Relaxed structures: Ta5Al

In Ta5Al, a fraction x of the Ta atoms was replaced by Zr. Every composition used one cell of 6 atoms with 5 of these sites, and the atoms and the lattice relaxed.

Ta5Al (Cmmm), relaxed in r2SCAN+rVV10 (our DFT code):
{"group": "Cmmm", "cell": {"a": 4.512, "b": 13.582, "c": 3.425}, "sites": [["Al", "2c", 0, 0.5, 0.5], ["Ta", "2a", 0, 0, 0], ["Ta", "4i", 0, 0.3308, 0], ["Ta", "4j", 0, 0.1612, 0.5]]}

Ta5Al (Cmmm), relaxed in MS-PBEl (VASP):
{"group": "Cmmm", "cell": {"a": 4.508, "b": 13.567, "c": 3.418}, "sites": [["Al", "2c", 0, 0.5, 0.5], ["Ta", "2a", 0, 0, 0], ["Ta", "4i", 0, 0.3298, 0], ["Ta", "4j", 0, 0.1614, 0.5]]}

Zr2Ta3Al (Cmmm), relaxed in PBEsol (our DFT code):
{"group": "Cmmm", "cell": {"a": 3.709, "b": 13.312, "c": 4.527}, "sites": [["Al", "2c", 0, 0.5, 0.5], ["Ta", "2a", 0, 0, 0], ["Ta", "4i", 0, 0.3354, 0], ["Zr", "4j", 0, 0.1603, 0.5]]}

Zr2Ta3Al (Cmmm), relaxed in r2SCAN+rVV10 (our DFT code):
{"group": "Cmmm", "cell": {"a": 3.756, "b": 13.352, "c": 4.539}, "sites": [["Al", "2c", 0, 0.5, 0.5], ["Ta", "2a", 0, 0, 0], ["Ta", "4i", 0, 0.3347, 0], ["Zr", "4j", 0, 0.1607, 0.5]]}

Zr2Ta3Al (Cmmm), relaxed in HSE06 (our DFT code):
{"group": "Cmmm", "cell": {"a": 3.74, "b": 13.49, "c": 4.555}, "sites": [["Al", "2c", 0, 0.5, 0.5], ["Ta", "2a", 0, 0, 0], ["Ta", "4i", 0, 0.3329, 0], ["Zr", "4j", 0, 0.1615, 0.5]]}

Zr3Ta2Al (Cmmm), unstable to distortion according to a learned potential, relaxed in PBEsol (our DFT code):
{"group": "Cmmm", "cell": {"a": 4.476, "b": 13.72, "c": 3.821}, "sites": [["Al", "2c", 0, 0.5, 0.5], ["Ta", "4j", 0, 0.1724, 0.5], ["Zr", "2a", 0, 0, 0], ["Zr", "4i", 0, 0.3359, 0]]}

Zr3Ta2Al (Cmmm), unstable to distortion according to a learned potential, relaxed in r2SCAN+rVV10 (our DFT code):
{"group": "Cmmm", "cell": {"a": 4.429, "b": 13.811, "c": 3.931}, "sites": [["Al", "2c", 0, 0.5, 0.5], ["Ta", "4j", 0, 0.1743, 0.5], ["Zr", "2a", 0, 0, 0], ["Zr", "4i", 0, 0.338, 0]]}

Zr3Ta2Al (Cmmm), unstable to distortion according to a learned potential, relaxed in MS-PBEl (VASP):
{"group": "Cmmm", "cell": {"a": 4.5, "b": 13.844, "c": 3.858}, "sites": [["Al", "2c", 0, 0.5, 0.5], ["Ta", "4j", 0, 0.1735, 0.5], ["Zr", "2a", 0, 0, 0], ["Zr", "4i", 0, 0.3361, 0]]}

Zr3Ta2Al (Cmmm), unstable to distortion according to a learned potential, relaxed in HSE06 (our DFT code):
{"group": "Cmmm", "cell": {"a": 4.469, "b": 14.07, "c": 3.872}, "sites": [["Al", "2c", 0, 0.5, 0.5], ["Ta", "4j", 0, 0.1789, 0.5], ["Zr", "2a", 0, 0, 0], ["Zr", "4i", 0, 0.3407, 0]]}

Zr4TaAl (Amm2), relaxed in PBEsol (our DFT code):
{"group": "Amm2", "cell": {"a": 4.286, "b": 4.28, "c": 13.204}, "sites": [["Al", "2b", 0.5, 0, 0.4962], ["Ta", "2b", 0.5, 0, 0.8387], ["Zr", "2a", 0, 0, 0.3381], ["Zr", "2a", 0, 0, 0.666], ["Zr", "2a", 0, 0, 0.9964], ["Zr", "2b", 0.5, 0, 0.1646]]}

Zr4TaAl (Amm2), relaxed in r2SCAN+rVV10 (our DFT code):
{"group": "Amm2", "cell": {"a": 4.312, "b": 4.318, "c": 13.336}, "sites": [["Al", "2b", 0.5, 0, 0.4958], ["Ta", "2b", 0.5, 0, 0.8384], ["Zr", "2a", 0, 0, 0.3385], ["Zr", "2a", 0, 0, 0.6659], ["Zr", "2a", 0, 0, 0.9961], ["Zr", "2b", 0.5, 0, 0.1653]]}

Zr4TaAl (Amm2), relaxed in HSE06 (our DFT code):
{"group": "Amm2", "cell": {"a": 4.306, "b": 4.325, "c": 13.462}, "sites": [["Al", "2b", 0.5, 0, 0.4955], ["Ta", "2b", 0.5, 0, 0.837], ["Zr", "2a", 0, 0, 0.3388], ["Zr", "2a", 0, 0, 0.6654], ["Zr", "2a", 0, 0, 0.9955], ["Zr", "2b", 0.5, 0, 0.1679]]}

Zr5Al (Cmmm), relaxed in r2SCAN+rVV10 (our DFT code):
{"group": "Cmmm", "cell": {"a": 4.411, "b": 13.399, "c": 4.392}, "sites": [["Al", "2c", 0, 0.5, 0.5], ["Zr", "2a", 0, 0, 0], ["Zr", "4i", 0, 0.3375, 0], ["Zr", "4j", 0, 0.1616, 0.5]]}

Zr5Al (Cmmm), relaxed in MS-PBEl (VASP):
{"group": "Cmmm", "cell": {"a": 4.423, "b": 13.439, "c": 4.408}, "sites": [["Al", "2c", 0, 0.5, 0.5], ["Zr", "2a", 0, 0, 0], ["Zr", "4i", 0, 0.3373, 0], ["Zr", "4j", 0, 0.1618, 0.5]]}
